Relaxed structures: TiMoCSi

In TiMoCSi, every Ti atom was replaced by Zr, Nb, Hf or Ta. Each began in the structure of TiMoCSi, and the atoms and the lattice relaxed within its symmetry.

TiMoCSi (R3m), unstable to distortion according to a learned potential, relaxed in r2SCAN (VASP):
{"group": "R3m", "cell": {"a": 3.074, "c": 19.148}, "sites": [["C", "3a", 0, 0, 0.25], ["Mo", "3a", 0, 0, 0.5227], ["Si", "3a", 0, 0, 0.7522], ["Ti", "3a", 0, 0, 0.9751]]}

TiMoCSi (R3m), unstable to distortion according to a learned potential, relaxed in PBEsol (GPAW):
{"group": "R3m", "cell": {"a": 3.031, "c": 19.266}, "sites": [["C", "3a", 0, 0, 0.7501], ["Mo", "3a", 0, 0, 0.4767], ["Si", "3a", 0, 0, 0.2484], ["Ti", "3a", 0, 0, 0.0248]]}

ZrMoCSi (R3m), unstable to distortion according to a learned potential, relaxed in r2SCAN (VASP):
{"group": "R3m", "cell": {"a": 3.267, "c": 18.881}, "sites": [["C", "3a", 0, 0, 0.757], ["Mo", "3a", 0, 0, 0.4797], ["Si", "3a", 0, 0, 0.2412], ["Zr", "3a", 0, 0, 0.0222]]}

ZrMoCSi (R3m), unstable to distortion according to a learned potential, relaxed in PBEsol (GPAW):
{"group": "R3m", "cell": {"a": 3.211, "c": 19.068}, "sites": [["C", "3a", 0, 0, 0.2431], ["Mo", "3a", 0, 0, 0.5212], ["Si", "3a", 0, 0, 0.7582], ["Zr", "3a", 0, 0, 0.9775]]}

NbMoCSi (R3m), unstable to distortion according to a learned potential, relaxed in PBEsol (GPAW):
{"group": "R3m", "cell": {"a": 3.079, "c": 19.488}, "sites": [["C", "3a", 0, 0, 0.2469], ["Mo", "3a", 0, 0, 0.5237], ["Nb", "3a", 0, 0, 0.9763], ["Si", "3a", 0, 0, 0.7531]]}

HfMoCSi (R3m), unstable to distortion according to a learned potential, relaxed in r2SCAN (VASP):
{"group": "R3m", "cell": {"a": 3.233, "c": 18.862}, "sites": [["C", "3a", 0, 0, 0.245], ["Hf", "3a", 0, 0, 0.9771], ["Mo", "3a", 0, 0, 0.5205], ["Si", "3a", 0, 0, 0.7574]]}

TaMoCSi (R3m), unstable to distortion according to a learned potential, relaxed in PBEsol (GPAW):
{"group": "R3m", "cell": {"a": 3.072, "c": 19.56}, "sites": [["C", "3a", 0, 0, 0.2471], ["Mo", "3a", 0, 0, 0.5239], ["Si", "3a", 0, 0, 0.7523], ["Ta", "3a", 0, 0, 0.9767]]}

HfMoCSi (R3m), held on the lattice of TiMoCSi, relaxed in r2SCAN (VASP):
{"group": "R3m", "cell": {"a": 3.074, "c": 19.148}, "sites": [["C", "3a", 0, 0, 0.7547], ["Hf", "3a", 0, 0, 0.0215], ["Mo", "3a", 0, 0, 0.4798], ["Si", "3a", 0, 0, 0.244]]}

HfMoCSi (R3m), held on the lattice of TiMoCSi, relaxed in PBEsol (GPAW):
{"group": "R3m", "cell": {"a": 3.031, "c": 19.266}, "sites": [["C", "3a", 0, 0, 0.2447], ["Hf", "3a", 0, 0, 0.9789], ["Mo", "3a", 0, 0, 0.5206], ["Si", "3a", 0, 0, 0.7558]]}
